Computed properties of V2Pt3S6Se4 (P3m1)

This crystal was modelled from Nb2Pt3S6Se4 (P3m1; itself made from PtS2 by substitution) by replacing Nb by V.

r2SCAN+D3(BJ): meta-GGA DFT (VASP), gave the structure
rev-vdW-DF2: plane-wave DFT (VASP), relaxed for itself

Computing times, on virtual CPUs of a shared Intel Xeon server
Method | k-points | One run
r2SCAN+D3(BJ) (VASP) | 11×11×1 | not given
r2SCAN+D3(BJ) (GPAW) | 11×11×1 | 17 min on 8 CPUs
rev-vdW-DF2 (VASP) | 11×11×1 | not given
HSE06+D3(BJ) (VASP) | 6×6×1 | not given
PBEsol+DMFT (w2dynamics) | 12×12×1 | not given
One run is the wall time to compute the 15-atom cell from scratch, at fixed geometry with those k-points, plus any analysis of its bands, orbitals and charges, which differs between methods. DMFT's k-points and times are for primitive cells, which can have fewer atoms, and one run covers its bands and all the iterations of its loop.

r2SCAN+D3(BJ) tends to overstate a metal's moments. The formation energy's elemental references include the S8 molecule. The density of states is a broadened average over interpolated bands, and can be 20% or more from the value at the Fermi level itself. The spins were started parallel, and another order may lie lower.

The crystal is trigonal, P3m1 (No. 156), with a = 3.524 Å, c = 27.068 Å. Its sites are S 1b (1/3, 2/3, 0.0506), 1c (2/3, 1/3, 0.3591), 1c (2/3, 1/3, 0.5496), 1b (1/3, 2/3, 0.4506), 1b (1/3, 2/3, 0.6411), 1c (2/3, 1/3, 0.9542); Se 1c (2/3, 1/3, 0.1480), 1b (1/3, 2/3, 0.2524), 1c (2/3, 1/3, 0.7429), 1b (1/3, 2/3, 0.8519); V 1a (0, 0, 0.0022), 1a (0, 0, 0.7973); Pt 1a (0, 0, 0.1999), 1a (0, 0, 0.4050), 1a (0, 0, 0.5953).

Formation energy (eV/atom): r2SCAN+D3(BJ) gives −0.640, rev-vdW-DF2 gives −0.564
Spin moment per atom (μB): r2SCAN+D3(BJ) gives 0.15, rev-vdW-DF2 gives 0.15
Volume per atom (Å³): r2SCAN+D3(BJ) gives 19.41, rev-vdW-DF2 gives 19.26
Density of states within 0.4 eV of E_F (states/eV per atom): r2SCAN+D3(BJ) gives 0.36, rev-vdW-DF2 gives 0.43

It has no band gap in r2SCAN+D3(BJ), and the states at the Fermi level are mainly V d. Dynamical mean-field theory (PBEsol+DMFT in w2dynamics; U = 4.9 eV and J = 0.64 eV on V d; a static U of 3 eV on S p and 3 eV on Se p) describes the paramagnet at 600 K. Such results depend on U and J, and some true Mott insulators stay metals. The paramagnet is a metal whose quasiparticles are damped, so its mass enhancement is rough. It has a mass enhancement of 2.0 and unscreened d moments of up to 1.2 μB.